Relaxed structures: KAuF4

In KAuF4, every Au atom was replaced by Ga, In or Tl. Each began in the structure of KAuF4, and the atoms and the lattice relaxed within its symmetry.

KAuF4 (I4/mcm), relaxed in PBE (Quantum ESPRESSO) (doubtful):
{"group": "I4/mcm", "cell": {"a": 6.214, "c": 11.479}, "sites": [["Au", "4d", 0, 0.5, 0], ["F", "16l", 0.158, 0.342, 0.1192], ["K", "4a", 0, 0, 0.25]]}

KGaF4 (I4/mcm), held on the lattice of KAuF4, relaxed in PBE (Quantum ESPRESSO) (doubtful):
{"group": "I4/mcm", "cell": {"a": 6.215, "c": 11.473}, "sites": [["F", "16l", 0.1502, 0.3498, 0.1114], ["Ga", "4d", 0, 0.5, 0], ["K", "4a", 0, 0, 0.25]]}
